CsRbBi2O5 (P1)

CsRbBi2O5 was modelled from Cs2Bi2O5 (P1) by replacing 50% of the Cs by Rb in an ordered pattern.

VASP relaxed the cell in PBEsol, with PBE PAW potentials (O, Rb_sv, Cs_sv, Bi_d), a 520 eV cutoff, Gaussian smearing of 0.02 eV. That geometry also served for G0W0@r2SCAN (VASP) and mTASK (VASP).

Computing times, on virtual CPUs of a shared Intel Xeon server
Method | k-points | One run
PBEsol (VASP) | 5×4×4 | 5.3 min on 1 CPU
mTASK (VASP) | 5×4×4 | 4.1 min on 2 CPUs
HSE06 (VASP) | 3×3×2 | 98 s on 16 CPUs
DD-r2SCANH (VASP) | 3×3×2 | 1.7 min on 16 CPUs
G0W0@r2SCAN (VASP) | 2×2×2 | 7 min on 16 CPUs
evGW0@r2SCAN (VASP) | 2×2×2 | 25 min on 16 CPUs
One run is the wall time to compute the 9-atom cell from scratch, at fixed geometry with those k-points, plus any analysis of its bands, orbitals and charges, which differs between methods. One run of DD-r2SCANH (VASP) leaves out the run for its permittivity.

The G0W0@r2SCAN gap is rough, as its basis and k-mesh aren't fully converged. Spin-orbit coupling is left out of the properties listed below, though the crystal holds Bi. mTASK is a more strongly nonlocal form of the meta-GGA TASK, made for the gaps of low-dimensional materials.

data_CsRbBi2O5
_symmetry_space_group_name_H-M 'P1'
_symmetry_Int_Tables_number 1
_cell_length_a 5.873
_cell_length_b 6.659
_cell_length_c 6.757
_cell_angle_alpha 115.97
_cell_angle_beta 93.11
_cell_angle_gamma 115.71
loop_
_atom_site_label
_atom_site_fract_x
_atom_site_fract_y
_atom_site_fract_z
O1 0.3734 0.3266 0.8665
O2 0.4169 0.2781 0.444
O3 0.9391 0.4687 0.8645
O4 0.3868 0.7792 0.692
O5 0.8629 0.1314 0.4079
Rb1 0.0296 0.9837 0.9987
Cs1 0.8026 0.5942 0.305
Bi1 0.5673 0.1355 0.618
Bi2 0.214 0.4282 0.6701

Property | Method and value
Band gap (eV) | PBEsol gives 1.30, G0W0@r2SCAN gives 2.79, mTASK gives 1.95
Formation energy (eV/atom) | PBEsol gives −1.286
Volume per atom (Å³) | PBEsol gives 22.68
Mean static permittivity | PBEsol gives 13.8

In PBEsol the gap is nearly direct; the valence edge is mainly O p; the conduction edge is mainly O p and Bi s. The self-consistent evGW0@r2SCAN in the program VASP gives a band gap of 3.01 eV. r2SCAN in the program VASP has no result, as it relaxes the crystal to another structure. r2SCAN in the program GPAW has no result, as it relaxes the crystal to another structure.

At 0 K, PBEsol finds no imaginary vibration at the zone centre.